SnGe2S3 (Immm)

SnGe2S3 was modelled from SnGe2Te3 (Immm; itself made from GeTe by substitution) by replacing Te by S.

The geometry is from PBEsol (GPAW, 550 eV cutoff) under symmetry constraints. Values from the machine-learned potential PET-OMat-S and PBE (VASP) follow a separate relaxation.

Computing times, on virtual CPUs of a shared server
Method | k-points | One run
PBEsol (GPAW) | 7×7×7 | 2.2 min on 2 CPUs
PBE (VASP) | 7×7×7 | not given
HSE06 (VASP) | 4×4×4 | not given
PET-OMat-S | n/a | under 1 s on 1 CPU
One run is the wall time to compute the 6-atom cell from scratch, at fixed geometry with those k-points, plus any analysis of its bands, orbitals and charges, which differs between methods.

A machine-learned potential finds that this structure, once disturbed, distorts and gains at least 32 meV per atom. The formation energy's elemental references include the S8 molecule.

Orthorhombic, Immm (No. 71), with a = 3.854 Å, b = 5.485 Å, c = 11.651 Å
Ge 4i (0, 0, 0.3334)
Sn 2a (0, 0, 0)
S 2d (0, 1/2, 0), 4j (1/2, 0, 0.1782)

Sn has 6 S at 2.74 to 2.83 Å; Ge has 6 S at 2.64 to 2.75 Å.

The polar vibrations of monochalcogenides of Ge, Sn or Pb are sensitive to the pseudopotential, the basis and, with a narrow gap or none, the k-mesh. Under one functional, two programs can differ on them by tens of cm⁻¹, and even on whether the cell is stable, so a difference between methods needn't come from the functional. At 0 K, PBEsol finds it unstable, with imaginary vibration at the zone centre (down to 101i cm⁻¹).

Formation energy (eV/atom): PBEsol gives −0.334, PET-OMat-S gives −0.263, PBE gives −0.263
Volume per atom (Å³): PBEsol gives 20.52, PET-OMat-S gives 21.74, PBE gives 21.73
Highest TO phonon at Γ (cm⁻¹): PBEsol gives 220, PET-OMat-S gives 201, PBE gives 209

It has no band gap in PBEsol.